Relaxed structures from a DFT study of interstitial Cl in As2Se3 (C2/m)

They can include metastable forms and reference structures, such as a clean host or a free molecule. Learned potentials proposed many of the starting structures, and made any amorphous part.

A periodic cell (As20ClSe30, charge -1), relaxed in r2SCAN+rVV10:
51
Lattice="-0.8078 0 9.4708 6.8407 -9.333 0.0162 6.8407 9.333 0.0162" pbc="T T T"
Se 4.9 -5.485 0.301
Se 4.905 1.748 0.302
Se 4.542 -1.866 0.542
Se 12.16 0.568 0.582
Se 5.316 5.035 0.569
As 9.83 -3.797 1.191
As 2.221 -1.864 1.218
As 9.832 0.065 1.192
As 2.555 1.851 1.348
As 9.389 3.751 1.369
Se 7.003 -7.339 2.808
Se 7.157 -3.73 2.813
Se 7.159 -0.009 2.816
Se 7.002 3.605 2.807
Se 3.153 -3.653 3.089
Se 3.16 -0.08 3.088
Se 6.65 7.469 3.098
Se 3.456 3.676 3.237
Se 10.295 1.927 3.252
Se 10.346 -1.869 3.502
As 1.002 0.07 4.144
As 7.984 -1.87 4.174
As 7.834 5.531 4.158
As 8.111 -5.489 4.291
As 8.112 1.749 4.293
As 11.409 0.005 5.239
As 4.562 5.607 5.217
As 4.804 -5.538 5.369
As 4.813 1.804 5.37
As 4.82 -1.87 5.454
Se 2.514 -1.867 6.179
Se 9.301 -3.799 6.303
Se 9.3 0.066 6.296
Se 2.552 1.826 6.307
Se 9.385 3.773 6.326
Se 5.642 7.471 6.602
Se 5.725 -7.348 6.703
Se 5.729 3.613 6.704
Se 5.765 -3.71 6.802
Se 5.768 -0.028 6.8
As 10.171 1.991 8.076
As 3.339 3.61 8.059
As 3.239 -3.699 8.209
As 3.243 -0.033 8.206
Se 9.254 -1.865 8.889
Se 0.895 0.109 9.04
Se 7.732 5.492 9.058
As 4.854 7.468 9.064
Se 7.882 -5.451 9.196
Se 7.878 1.714 9.2
Cl 6.548 -1.873 9.406

A periodic cell (As20ClSe30, charge +1), relaxed in r2SCAN+rVV10:
51
Lattice="-0.8078 0 9.4708 6.8407 -9.333 0.0162 6.8407 9.333 0.0162" pbc="T T T"
Se 4.989 -5.497 0.232
Se 4.989 1.812 0.23
Se 11.904 0.103 0.386
Se 4.986 5.6 0.404
As 2.574 -1.852 1.206
As 9.538 -3.695 1.274
As 2.702 1.882 1.319
As 9.474 3.788 1.28
As 9.583 0.035 1.376
Cl 6.346 -2.966 1.587
Se 7.066 7.477 2.623
Se 7.07 3.678 2.657
Se 7.161 -7.388 2.841
Se 7.168 -0.071 2.876
Se 3.367 -3.726 3.128
Se 3.456 -0.011 3.123
Se 3.672 3.71 3.113
Se 10.418 -1.849 3.25
Se 10.321 1.902 3.2
Se 7.108 -3.957 3.55
As 1.227 -0.067 4.034
As 7.995 5.582 4.016
As 8.07 1.894 4.094
As 8.452 -5.84 4.297
As 8.33 -1.748 4.417
As 4.734 -1.851 5.331
As 4.733 -5.573 5.367
As 11.768 0.064 5.383
As 4.861 1.902 5.362
As 4.934 5.665 5.388
Se 2.48 -1.872 6.134
Se 2.499 1.898 6.217
Se 9.56 -3.657 6.325
Se 9.511 0.037 6.314
Se 9.343 3.722 6.283
Se 5.818 -7.381 6.728
Se 5.692 0.012 6.729
Se 5.834 3.698 6.747
Se 5.95 7.539 6.685
Se 5.629 -3.696 6.807
As 3.227 -3.729 8.034
As 3.161 0.097 8.021
As 10.28 -1.75 8.163
As 3.399 3.791 8.219
As 10.199 1.934 8.251
Se 8.011 -1.814 9.097
Se 7.901 -5.542 9.159
Se 0.885 0.077 9.163
Se 7.861 1.83 9.188
Se 7.706 5.599 9.193
Se 4.097 -1.666 9.475

A periodic cell (As20ClSe30, atomic moments summing to 0.6 μB), relaxed in r2SCAN+rVV10:
51
Lattice="-0.8078 0 9.4708 6.8407 -9.333 0.0162 6.8407 9.333 0.0162" pbc="T T T"
Se 4.989 -5.498 0.215
Se 4.995 1.811 0.175
Se 4.998 5.591 0.348
Se 11.907 0.109 0.386
As 9.556 -3.747 1.229
As 2.589 -1.803 1.192
As 2.718 1.889 1.302
As 9.595 0.088 1.438
As 9.479 3.751 1.358
Cl 6.282 -2.921 1.576
Se 7.081 3.681 2.677
Se 7.102 7.486 2.66
Se 7.2 -7.377 2.896
Se 7.154 -0.089 2.892
Se 3.508 0.005 3.118
Se 3.735 3.687 3.128
Se 3.394 -3.745 3.182
Se 10.315 1.905 3.156
Se 10.434 -1.845 3.325
Se 7.165 -4.006 3.508
As 1.294 -0.046 4.067
As 8.03 5.603 4.06
As 7.916 1.878 4.171
As 8.521 -5.847 4.343
As 8.307 -1.802 4.426
As 5.246 1.918 5.21
As 4.725 -1.874 5.309
As 4.885 5.717 5.313
As 4.677 -5.575 5.371
As 11.641 0.086 5.356
Se 2.468 -1.87 6.114
Se 9.545 -3.655 6.331
Se 9.408 0.039 6.345
Se 2.445 1.92 6.26
Se 9.278 3.713 6.304
Se 5.915 7.572 6.606
Se 5.731 -7.383 6.743
Se 5.696 0.008 6.717
Se 5.833 3.711 6.747
Se 5.613 -3.71 6.788
As 3.197 0.137 7.943
As 3.197 -3.745 8.065
As 3.387 3.728 8.075
As 10.275 -1.762 8.218
As 10.182 1.926 8.237
Se 8.01 -1.854 9.106
Se 7.886 -5.547 9.174
Se 0.886 0.072 9.205
Se 7.706 5.62 9.216
Se 7.834 1.823 9.264
Se 4.111 -1.642 9.428

A periodic cell (As20ClSe30, charge +1), relaxed in r2SCAN+rVV10:
51
Lattice="-0.8078 0 9.4708 6.8407 -9.333 0.0162 6.8407 9.333 0.0162" pbc="T T T"
Se 4.971 -1.919 0.226
Se 11.854 0.092 0.225
Se 5.046 1.796 0.357
Se 4.976 5.628 0.36
As 9.508 -3.746 1.177
As 2.622 -1.891 1.242
As 9.422 3.76 1.204
As 9.576 0.038 1.313
As 2.737 1.847 1.356
Cl 6.388 -4.416 1.578
Se 7.061 3.752 2.592
Se 7.043 7.536 2.632
Se 7.174 -0.031 2.82
Se 7.147 -7.368 2.874
Se 3.363 -3.701 3.097
Se 3.448 -0.011 3.139
Se 10.303 1.917 3.12
Se 10.521 -1.807 3.16
Se 3.566 3.737 3.231
Se 7.084 -3.462 3.567
As 8.065 1.968 4.022
As 7.987 5.644 3.983
As 1.2 -0.009 4.052
As 8.444 -1.587 4.283
As 8.327 -5.708 4.418
As 4.762 -5.574 5.34
As 11.678 -0.001 5.322
As 4.906 1.843 5.333
As 4.907 5.576 5.324
As 4.747 -1.853 5.378
Se 9.343 3.778 6.142
Se 2.503 -1.824 6.246
Se 9.337 0.012 6.22
Se 9.55 -3.774 6.307
Se 2.643 1.856 6.269
Se 5.935 3.689 6.63
Se 5.7 -7.44 6.716
Se 5.807 -0.031 6.725
Se 5.827 7.534 6.684
Se 5.649 -3.714 6.805
As 3.228 -3.711 8.021
As 10.036 1.819 8.018
As 3.441 3.658 8.112
As 10.254 -1.878 8.185
As 3.34 -0.034 8.216
Se 8.003 -5.608 9.05
Se 7.911 -1.88 9.112
Se 1.003 0.072 9.153
Se 7.746 1.811 9.171
Se 7.708 5.617 9.155
Se 4.11 -5.749 9.473

A periodic cell (As40ClSe60, charge +1), relaxed in r2SCAN+rVV10:
101
Lattice="-13.6814 0 -0.0324 -6.0329 9.333 -9.487 -6.0329 -9.333 -9.487" pbc="T T T"
Se -13.881 0.028 -18.591
As -16.232 0.021 -17.654
Se -11.864 -1.912 -16.28
Se -18.7 -0.006 -16.262
Se -11.795 1.819 -16.148
Se -15.465 -1.868 -15.811
Se -22.28 -0.056 -15.847
Se -15.473 1.876 -15.816
As -10.884 -3.766 -14.904
As -17.7 -1.858 -14.88
As -10.835 -0.109 -14.876
As -17.711 1.873 -14.896
As -10.546 3.391 -14.674
As -14.097 -3.736 -13.617
As -20.97 -1.871 -13.637
As -14.091 -0.006 -13.603
As -20.924 1.868 -13.641
As -14.168 3.721 -13.579
Se -9.501 -5.618 -12.651
Se -16.326 -3.731 -12.675
Se -9.544 -1.894 -12.721
Se -16.33 -0.027 -12.655
Se -9.537 1.859 -12.746
Se -16.399 3.703 -12.662
Se -9.458 5.631 -12.631
Se -13.058 -1.868 -12.283
Se -13.107 -5.611 -12.243
Se -19.983 -3.73 -12.225
Se -20.02 -0.006 -12.227
Se -13.117 1.874 -12.229
Se -19.946 3.707 -12.24
Se -13.19 5.579 -12.136
As -15.582 -5.641 -10.863
As -8.8 -3.736 -10.888
As -8.865 0.067 -10.887
As -15.569 -1.826 -10.836
As -15.591 1.86 -10.781
As -15.611 5.569 -10.829
As -8.714 7.484 -10.776
As -8.697 -7.424 -10.71
As -8.706 3.767 -10.701
Se -17.896 -5.633 -9.86
Se -17.852 -1.868 -9.896
Se -11.07 -7.478 -9.814
Se -11.132 -3.736 -9.834
Se -11.178 0.04 -9.832
Se -17.925 1.83 -9.813
Se -11.079 3.755 -9.803
Se -17.978 5.574 -9.814
Se -11.052 7.478 -9.824
Se -7.982 -1.678 -9.391
Se -14.694 -7.512 -9.218
Se -7.891 -5.602 -9.196
Se -14.719 0.021 -9.162
Se -7.9 1.848 -9.189
Se -14.726 3.754 -9.205
Se -7.868 5.591 -9.154
Se -14.717 7.432 -9.218
Se -14.787 -3.747 -9.108
As -17.051 -3.756 -8.271
As -17.006 -7.518 -8.217
As -10.246 -5.58 -8.192
As -10.293 -1.836 -8.244
As -10.243 1.882 -8.162
As -17.084 3.734 -8.216
As -10.246 5.618 -8.169
As -17.065 7.419 -8.225
As -17.049 0.005 -8.146
Cl -6.456 -3.077 -7.809
Se -12.662 -5.61 -6.793
Se -12.666 -1.856 -6.798
Se -12.668 1.884 -6.765
Se -5.842 3.711 -6.799
Se -12.658 5.61 -6.776
Se -5.763 -0.025 -6.581
Se -16.128 -5.657 -6.372
Se -9.453 -3.725 -6.374
Se -9.436 0.004 -6.354
Se -16.258 1.866 -6.359
Se -16.287 5.569 -6.361
Se -16.204 -1.865 -6.281
Se -9.437 3.727 -6.343
Se -5.812 -3.96 -5.825
As -11.647 -3.732 -5.412
As -11.655 -0.002 -5.411
As -4.826 1.901 -5.387
As -11.659 3.742 -5.389
As -4.547 -1.701 -4.994
As -14.874 -3.722 -4.122
As -8.09 -1.89 -4.089
As -14.861 0.012 -4.143
As -8.074 1.853 -4.125
As -14.911 3.724 -4.117
Se -10.332 -1.868 -3.223
Se -3.43 0.043 -3.188
Se -10.311 1.881 -3.187
Se -13.878 -1.846 -2.757
Se -7.089 -0.015 -2.736
Se -13.9 1.876 -2.738
As -9.542 -0.042 -1.321
Se -11.883 -0.018 -0.342

A periodic cell (As40ClSe60, atomic moments summing to 0.6 μB), relaxed in r2SCAN+rVV10:
101
Lattice="-13.6814 0 -0.0324 -6.0329 9.333 -9.487 -6.0329 -9.333 -9.487" pbc="T T T"
Se -13.861 0.01 -18.587
As -16.193 0.078 -17.575
Se -11.853 -1.918 -16.263
Se -18.717 -0.012 -16.266
Se -11.767 1.818 -16.064
Se -15.46 1.878 -15.872
Se -15.456 -1.868 -15.783
Se -22.265 -0.052 -15.846
As -10.889 -3.775 -14.904
As -17.69 -1.869 -14.877
As -10.799 -0.114 -14.83
As -17.981 1.87 -14.81
As -10.477 3.387 -14.618
As -20.94 -1.885 -13.651
As -20.559 1.879 -13.74
As -14.106 -3.737 -13.609
As -14.144 -0.014 -13.613
As -14.201 3.731 -13.6
Se -16.34 -3.743 -12.678
Se -9.508 -1.909 -12.737
Se -16.381 -0.027 -12.666
Se -9.625 1.867 -12.72
Se -16.434 3.705 -12.679
Se -9.455 5.65 -12.671
Se -9.479 -5.606 -12.623
Se -19.937 -3.728 -12.251
Se -13.089 -1.855 -12.294
Se -13.108 -5.6 -12.232
Se -19.99 0.005 -12.232
Se -13.203 1.87 -12.207
Se -19.941 3.733 -12.229
Se -13.229 5.576 -12.139
As -8.886 0.113 -10.98
As -8.797 -3.746 -10.856
As -15.602 -5.642 -10.847
As -15.619 -1.836 -10.814
As -15.611 1.855 -10.811
As -8.742 3.722 -10.818
As -15.628 5.573 -10.826
As -8.723 7.484 -10.754
As -8.672 -7.429 -10.682
Se -11.096 -3.703 -9.856
Se -17.883 -1.887 -9.867
Se -11.053 7.456 -9.852
Se -11.042 -7.464 -9.768
Se -17.907 -5.634 -9.836
Se -11.178 0.031 -9.823
Se -17.976 1.835 -9.801
Se -11.107 3.753 -9.808
Se -18.001 5.583 -9.8
Se -7.955 -1.598 -9.447
Se -7.909 1.874 -9.262
Se -14.704 -7.522 -9.203
Se -7.852 -5.602 -9.177
Se -14.746 0.028 -9.177
Se -14.743 3.743 -9.23
Se -7.884 5.585 -9.202
Se -14.713 7.416 -9.22
Se -14.801 -3.73 -9.098
As -10.279 -1.821 -8.304
As -17.019 -7.535 -8.194
As -17.055 -3.787 -8.195
As -17.085 0.019 -8.168
As -10.231 1.901 -8.181
As -17.106 3.728 -8.23
As -10.254 5.621 -8.239
As -17.066 7.413 -8.206
As -10.185 -5.649 -8.074
Cl -6.583 -2.955 -7.811
Se -12.658 -5.599 -6.784
Se -12.637 -1.85 -6.801
Se -12.656 1.885 -6.784
Se -5.842 3.706 -6.791
Se -12.658 5.612 -6.782
Se -5.767 -0.014 -6.57
Se -16.089 -5.677 -6.394
Se -16.27 1.867 -6.373
Se -16.289 5.561 -6.36
Se -9.437 -3.732 -6.306
Se -16.214 -1.872 -6.274
Se -9.416 0.025 -6.343
Se -9.431 3.729 -6.347
Se -5.757 -4.019 -5.895
As -11.624 -3.713 -5.374
As -11.636 0.008 -5.428
As -4.822 1.888 -5.367
As -11.652 3.748 -5.41
As -4.579 -1.766 -5.004
As -14.884 -3.701 -4.169
As -14.889 0.019 -4.157
As -8.091 -1.881 -4.095
As -8.082 1.862 -4.115
As -14.893 3.724 -4.103
Se -10.34 -1.859 -3.235
Se -3.444 0.05 -3.201
Se -10.316 1.884 -3.169
Se -13.878 -1.849 -2.81
Se -7.094 -0.006 -2.731
Se -13.884 1.869 -2.748
As -9.545 -0.042 -1.315
Se -11.888 -0.029 -0.335

A periodic cell (As40ClSe60, charge -1), relaxed in r2SCAN+rVV10:
101
Lattice="-13.6814 0 -0.0324 -6.0329 9.333 -9.487 -6.0329 -9.333 -9.487" pbc="T T T"
Se -13.899 0.004 -18.718
As -16.26 0.014 -17.701
Se -11.791 -1.865 -16.304
Se -11.846 1.889 -16.315
Se -18.602 -0.001 -16.131
Se -22.281 0.042 -15.912
Se -15.401 1.945 -15.852
Se -15.342 -1.86 -15.809
As -10.811 -3.75 -14.893
As -10.817 0.019 -14.9
As -10.937 3.772 -14.907
As -17.545 -1.862 -14.764
As -17.552 1.777 -14.713
As -14.094 -3.769 -13.888
As -14.09 0.033 -13.879
As -20.909 -1.867 -13.63
As -20.945 1.852 -13.633
As -14.044 3.772 -13.636
Se -16.249 -3.745 -12.854
Se -9.509 -1.863 -12.797
Se -16.238 0.02 -12.846
Se -9.532 -5.577 -12.693
Se -12.993 -1.868 -12.676
Se -9.523 1.844 -12.685
Se -16.282 3.673 -12.584
Se -9.583 5.565 -12.641
Se -13.037 -5.647 -12.414
Se -13.02 1.91 -12.408
Se -19.956 -3.754 -12.276
Se -19.95 0.015 -12.271
Se -20.01 3.704 -12.241
Se -13.088 5.618 -12.223
As -15.512 -5.661 -10.916
As -15.505 1.916 -10.918
As -8.774 -7.461 -10.823
As -8.819 -3.745 -10.782
As -8.809 0.011 -10.772
As -8.758 3.713 -10.811
As -15.532 5.625 -10.76
As -8.746 7.455 -10.812
Se -16.559 -1.87 -10.227
Se -17.801 -5.506 -9.929
Se -11.159 -3.784 -9.925
As -14.114 -1.869 -9.927
Se -11.153 0.057 -9.918
Se -17.791 1.771 -9.933
Se -11.119 -7.51 -9.798
Se -11.111 3.763 -9.779
Se -17.9 5.59 -9.839
Cl -19.164 -1.857 -9.738
Se -11.119 7.456 -9.74
Se -14.681 -7.471 -9.209
Se -7.943 -5.561 -9.164
Se -7.93 1.821 -9.158
Se -14.673 3.734 -9.192
Se -7.858 5.592 -9.226
Se -14.661 7.47 -9.171
Se -8.222 -1.87 -8.992
Se -14.473 -3.99 -8.672
Se -14.478 0.244 -8.667
As -16.89 -0.09 -8.371
As -16.881 -3.661 -8.338
As -10.512 -1.874 -8.253
As -17.033 -7.436 -8.215
As -17.018 3.71 -8.195
As -10.223 5.585 -8.207
As -17.072 7.473 -8.225
As -10.282 -5.599 -8.113
As -10.286 1.858 -8.106
Se -5.806 3.715 -6.813
Se -5.902 -3.724 -6.736
Se -5.905 -0.009 -6.718
Se -12.667 -5.679 -6.608
Se -12.652 1.935 -6.609
Se -12.56 5.606 -6.636
Se -16.34 -5.55 -6.379
Se -12.93 -1.875 -6.438
Se -16.331 1.811 -6.354
Se -16.242 5.563 -6.418
Se -9.587 -3.677 -6.341
Se -9.58 -0.073 -6.322
Se -9.36 3.655 -6.345
Se -16.319 -1.877 -6.192
As -4.933 -1.869 -5.37
As -4.894 1.827 -5.403
As -11.771 -3.773 -5.289
As -11.769 0.028 -5.285
As -11.506 3.827 -5.208
As -15.032 -3.724 -4.173
As -15.046 -0.011 -4.189
As -8.031 1.824 -4.163
As -14.924 3.74 -4.163
As -8.081 -1.873 -4.111
Se -10.31 -1.88 -3.162
Se -3.559 0.019 -3.16
Se -10.263 1.92 -3.105
Se -14.04 -1.87 -2.768
Se -13.988 1.885 -2.774
Se -7.068 -0.028 -2.743
As -9.508 -0.043 -1.282
Se -11.88 -0.004 -0.359

A periodic cell (As40ClSe60, charge +1), relaxed in r2SCAN+rVV10:
101
Lattice="-13.6814 0 -0.0324 -6.0329 9.333 -9.487 -6.0329 -9.333 -9.487" pbc="T T T"
Se -13.881 0.024 -18.598
As -16.23 0.019 -17.657
Se -11.863 -1.912 -16.264
Se -18.696 -0.01 -16.242
Se -11.796 1.814 -16.156
Se -15.454 -1.864 -15.799
Se -22.272 -0.051 -15.843
Se -15.472 1.877 -15.802
As -10.879 -3.77 -14.89
As -17.691 -1.861 -14.862
As -10.833 -0.106 -14.87
As -17.712 1.868 -14.878
As -10.554 3.387 -14.675
As -20.919 1.869 -13.658
As -14.096 -3.73 -13.628
As -20.965 -1.87 -13.645
As -14.097 -0.005 -13.622
As -14.192 3.719 -13.594
Se -9.525 1.855 -12.761
Se -9.503 -5.613 -12.66
Se -16.332 -3.735 -12.684
Se -9.549 -1.898 -12.724
Se -16.34 -0.035 -12.667
Se -16.425 3.703 -12.665
Se -9.475 5.637 -12.646
Se -13.104 -5.611 -12.253
Se -13.061 -1.867 -12.295
Se -19.958 3.716 -12.255
Se -19.982 -3.728 -12.238
Se -20.014 -0.019 -12.237
Se -13.126 1.873 -12.248
Se -13.201 5.574 -12.151
As -15.588 -5.643 -10.867
As -8.808 -3.729 -10.894
As -8.862 0.055 -10.878
As -15.562 -1.826 -10.834
As -15.601 1.856 -10.781
As -15.618 5.57 -10.832
As -8.72 7.483 -10.785
As -8.697 -7.414 -10.7
As -8.714 3.754 -10.716
Se -17.9 -5.625 -9.862
Se -17.845 -1.861 -9.899
Se -11.069 -7.467 -9.814
Se -11.131 -3.741 -9.839
Se -11.178 0.034 -9.825
Se -17.927 1.829 -9.81
Se -11.081 3.752 -9.803
Se -17.979 5.587 -9.816
Se -11.056 7.479 -9.831
Se -7.981 -1.688 -9.387
Se -14.692 -7.516 -9.216
Se -7.885 -5.604 -9.175
Se -14.719 0.015 -9.153
Se -7.899 1.848 -9.191
Se -14.731 3.745 -9.205
Se -7.867 5.593 -9.174
Se -14.716 7.425 -9.214
Se -14.779 -3.753 -9.119
As -17.05 -3.753 -8.276
As -16.998 -7.52 -8.213
As -10.24 -5.584 -8.181
As -10.289 -1.84 -8.246
As -10.242 1.88 -8.161
As -17.086 3.737 -8.218
As -10.244 5.617 -8.175
As -17.062 7.419 -8.222
As -17.042 0.008 -8.131
Cl -6.398 -3.092 -7.808
Se -12.661 -5.606 -6.772
Se -12.669 -1.855 -6.773
Se -5.845 3.721 -6.781
Se -12.651 5.611 -6.765
Se -12.663 1.885 -6.749
Se -5.765 -0.01 -6.564
Se -16.125 -5.646 -6.355
Se -9.447 -3.724 -6.357
Se -16.28 5.573 -6.358
Se -16.198 -1.859 -6.257
Se -9.425 -0.001 -6.349
Se -16.261 1.88 -6.346
Se -9.427 3.733 -6.332
Se -5.825 -3.969 -5.811
As -11.651 -3.733 -5.392
As -11.651 -0.004 -5.4
As -4.831 1.905 -5.366
As -11.656 3.743 -5.373
As -4.546 -1.694 -4.958
As -14.862 0.019 -4.165
As -14.886 -3.721 -4.142
As -8.093 -1.889 -4.106
As -8.064 1.857 -4.137
As -14.909 3.728 -4.125
Se -10.343 -1.871 -3.235
Se -3.442 0.056 -3.209
Se -10.31 1.872 -3.203
Se -13.884 -1.849 -2.789
Se -13.902 1.866 -2.756
Se -7.085 -0.018 -2.747
As -9.542 -0.045 -1.321
Se -11.88 -0.009 -0.342

A periodic cell (As20ClSe30, charge -1), relaxed in r2SCAN+rVV10:
51
Lattice="-0.8078 0 9.4708 6.8407 -9.333 0.0162 6.8407 9.333 0.0162" pbc="T T T"
Se 4.996 5.6 0.108
Se 5.205 -5.607 0.196
Se 5.207 -1.857 0.193
Se 11.883 -0.058 0.312
Se 5.041 1.926 0.294
As 9.566 -0.004 1.298
As 2.724 1.874 1.283
As 9.514 -3.732 1.368
As 2.849 -1.836 1.386
As 9.69 3.705 1.401
Se 6.982 -3.735 2.548
Se 7.079 -7.576 2.716
Se 7.077 0.108 2.715
Se 7.411 3.537 2.683
Se 7.414 7.661 2.683
Cl 5.495 5.602 2.975
Se 3.562 -3.734 3.233
Se 3.707 0.076 3.194
Se 10.547 1.79 3.209
Se 9.997 -1.891 3.421
Se 3.159 3.758 3.398
As 8.142 5.598 4.034
As 7.73 -5.618 4.052
As 7.725 -1.849 4.051
As 1.488 0.073 4.131
As 8.328 1.794 4.144
As 4.291 5.601 5.316
As 4.756 -5.641 5.399
As 4.755 -1.824 5.399
As 11.622 -0.048 5.383
As 4.78 1.915 5.365
Se 2.541 -1.846 6.316
Se 9.389 0.015 6.289
Se 2.545 1.853 6.269
Se 9.383 3.713 6.333
Se 8.988 -3.732 6.529
Se 5.799 -7.518 6.728
Se 5.797 0.053 6.724
Se 5.63 3.838 6.67
Se 5.633 7.361 6.668
Se 5.704 -3.734 6.753
As 10.117 -1.922 8.116
As 3.275 3.789 8.098
As 3.436 -3.734 8.239
As 3.41 0.026 8.159
As 10.251 1.837 8.174
Se 1.087 -0.017 9.228
Se 7.927 1.88 9.243
Se 7.816 -5.604 9.279
Se 7.818 -1.863 9.277
Se 7.919 5.599 9.389

A periodic cell (As20ClSe30, charge -1), relaxed in r2SCAN+rVV10:
51
Lattice="-0.8078 0 9.4708 6.8407 -9.333 0.0162 6.8407 9.333 0.0162" pbc="T T T"
Se 5.293 -1.867 0.09
Se 11.982 0.236 0.132
Se 5.138 5.372 0.121
Se 5.086 -5.516 0.339
Se 5.087 1.782 0.351
As 9.687 -3.743 1.208
As 9.696 0.012 1.206
As 2.747 1.864 1.288
As 9.586 3.732 1.301
As 2.736 -1.867 1.574
Cl 11.631 -1.853 2.115
Se 6.928 -3.789 2.461
Se 6.927 0.049 2.47
Se 7.137 -7.491 2.823
Se 7.138 3.756 2.821
Se 7.525 7.463 2.815
Se 10.288 1.803 3.23
Se 3.446 3.792 3.207
Se 3.593 -3.79 3.271
Se 3.59 0.057 3.277
Se 9.552 -1.875 3.867
As 7.991 -5.527 3.986
As 7.228 -1.873 4.008
As 7.991 1.791 3.987
As 1.443 0.131 4.342
As 8.289 5.467 4.355
As 4.724 -5.606 5.242
As 11.393 -0.052 5.206
As 4.724 1.875 5.243
As 4.549 5.651 5.19
As 4.627 -1.865 5.4
Se 2.476 1.877 6.099
Se 9.319 3.727 6.113
Se 2.411 -1.864 6.373
Se 9.333 -3.77 6.482
Se 9.333 0.033 6.473
Se 5.727 7.463 6.477
Se 5.686 -7.532 6.6
Se 5.687 3.797 6.602
Se 5.687 -3.794 6.665
Se 5.688 0.06 6.662
As 10.274 1.873 8.047
As 3.44 3.727 8.038
As 10.27 -1.868 8.06
As 3.423 -3.675 8.263
As 3.42 -0.059 8.268
Se 7.988 -1.866 9.102
Se 7.894 -5.548 9.247
Se 7.891 1.814 9.243
Se 1.064 -0.014 9.308
Se 7.905 5.611 9.329

A periodic cell (As20ClSe30, charge -1), relaxed in r2SCAN+rVV10:
51
Lattice="-0.8078 0 9.4708 6.8407 -9.333 0.0162 6.8407 9.333 0.0162" pbc="T T T"
Se 5.152 -1.829 0.233
Se 5.002 1.87 0.241
Se 4.977 -5.621 0.442
Se 11.796 -0.058 0.442
Se 4.844 5.544 0.366
As 9.355 -0.109 1.143
As 9.331 -3.715 1.236
As 2.681 1.916 1.302
As 9.453 3.727 1.265
As 2.787 -1.927 1.364
Se 6.85 -0.044 2.571
Se 7.306 7.373 2.589
Se 6.855 -3.848 2.716
Se 6.964 3.776 2.661
Se 7.146 -7.489 2.779
Se 9.967 -1.944 3.002
Se 10.05 1.782 2.976
Se 3.583 -0.012 3.146
Se 3.423 3.819 3.145
Se 3.467 -3.869 3.22
As 7.772 -1.901 3.921
As 7.852 1.812 3.892
As 8.056 5.541 4.045
As 8.067 -5.604 4.088
As 1.419 -0.006 4.074
Cl 12.272 -0.56 4.456
As 11.251 1.151 5.36
As 4.797 1.875 5.366
As 4.855 -1.862 5.46
As 5.091 5.688 5.608
As 5.234 -5.533 5.715
Se 9.586 -3.664 6.235
Se 2.534 1.859 6.181
Se 2.61 -1.964 6.296
Se 9.72 3.681 6.278
Se 9.425 0.026 6.357
Se 5.774 0.035 6.743
Se 5.804 3.631 6.797
Se 5.977 -3.557 6.947
Se 6.029 -7.41 7.154
Se 5.928 7.188 7.26
As 3.248 3.749 8.113
As 3.414 -3.711 8.236
As 10.378 -1.891 8.161
As 3.33 -0.023 8.213
As 10.201 1.869 8.295
Se 7.768 -1.909 9.004
Se 7.819 1.917 9.021
Se 7.765 -5.712 9.097
Se 7.903 5.613 9.175
Se 1.013 -0.062 9.264

A periodic cell (As40ClSe60, charge -1), relaxed in r2SCAN+rVV10:
101
Lattice="-13.6814 0 -0.0324 -6.0329 9.333 -9.487 -6.0329 -9.333 -9.487" pbc="T T T"
Se -13.978 -0.023 -18.638
As -16.358 -0.021 -17.805
Se -11.645 -1.909 -16.395
Se -18.833 -0.016 -16.386
Se -11.749 1.887 -16.241
Se -15.628 1.782 -16.094
Se -15.673 -1.911 -15.966
Se -22.158 0.029 -15.861
As -17.818 1.844 -15.055
As -17.857 -1.886 -15.006
As -10.829 -3.723 -14.875
As -10.664 0.027 -14.889
As -10.808 3.736 -14.843
Cl -13.454 -0.449 -14.506
As -20.936 -1.882 -13.582
As -14.609 1.154 -13.583
As -20.911 1.847 -13.597
As -13.949 -3.656 -13.406
As -13.883 3.843 -13.343
Se -16.269 -3.674 -12.659
Se -9.472 1.834 -12.662
Se -9.457 5.561 -12.669
Se -9.485 -5.59 -12.634
Se -9.481 -1.87 -12.611
Se -16.222 3.736 -12.626
Se -16.383 -0.002 -12.53
Se -13.118 -5.683 -12.218
Se -19.923 -3.755 -12.245
Se -19.928 -0.014 -12.208
Se -19.896 3.714 -12.228
Se -13.02 5.765 -12.11
Se -12.975 2.026 -11.879
Se -13.047 -2.132 -11.783
As -8.752 -7.49 -10.829
As -15.595 -5.58 -10.837
As -8.678 -3.755 -10.774
As -15.329 -1.886 -10.805
As -8.698 -0.031 -10.759
As -8.723 3.712 -10.753
As -15.537 5.624 -10.754
As -8.747 7.427 -10.805
As -15.556 1.888 -10.63
Se -11.111 -7.446 -9.971
Se -11.093 7.371 -9.974
Se -17.917 -5.622 -9.841
Se -11.035 -3.719 -9.835
Se -11.03 -0.04 -9.766
Se -11.05 3.625 -9.848
Se -17.86 5.611 -9.771
Se -17.954 -1.855 -9.749
Se -17.903 1.894 -9.738
Se -14.59 7.501 -9.256
Se -14.669 -7.457 -9.235
Se -7.874 -5.645 -9.157
Se -14.742 -3.777 -9.111
Se -7.823 -1.88 -9.127
Se -14.663 -0.03 -9.089
Se -7.843 1.868 -9.124
Se -14.689 3.756 -9.052
Se -7.907 5.597 -9.119
As -10.249 -5.587 -8.285
As -16.99 -7.415 -8.183
As -17.084 -3.687 -8.221
As -10.157 -1.899 -8.152
As -17.06 -0.09 -8.203
As -10.181 1.869 -8.164
As -10.272 5.609 -8.203
As -16.963 7.48 -8.168
As -17.012 3.717 -8.1
Se -12.722 -5.57 -6.846
Se -12.767 5.529 -6.817
Se -5.856 -3.744 -6.674
Se -12.635 -1.897 -6.73
Se -5.824 -0.006 -6.697
Se -12.645 1.838 -6.712
Se -5.807 3.714 -6.692
Se -16.23 -5.59 -6.319
Se -9.42 -3.85 -6.336
Se -16.281 -1.903 -6.348
Se -9.4 -0.032 -6.279
Se -16.249 1.863 -6.26
Se -9.449 3.791 -6.338
Se -16.215 5.588 -6.252
As -11.642 -3.774 -5.406
As -4.828 -1.881 -5.355
As -11.657 3.732 -5.381
As -11.625 -0.021 -5.345
As -4.803 1.847 -5.323
As -8.108 1.884 -4.156
As -14.92 3.704 -4.151
As -14.86 -3.769 -4.109
As -8.073 -1.857 -4.119
As -14.869 -0.038 -4.118
Se -10.303 -1.913 -3.171
Se -3.437 -0.03 -3.182
Se -10.348 1.887 -3.216
Se -7.08 0.028 -2.816
Se -13.906 1.834 -2.76
Se -13.877 -1.889 -2.733
As -9.506 -0.004 -1.292
Se -11.844 -0.033 -0.276
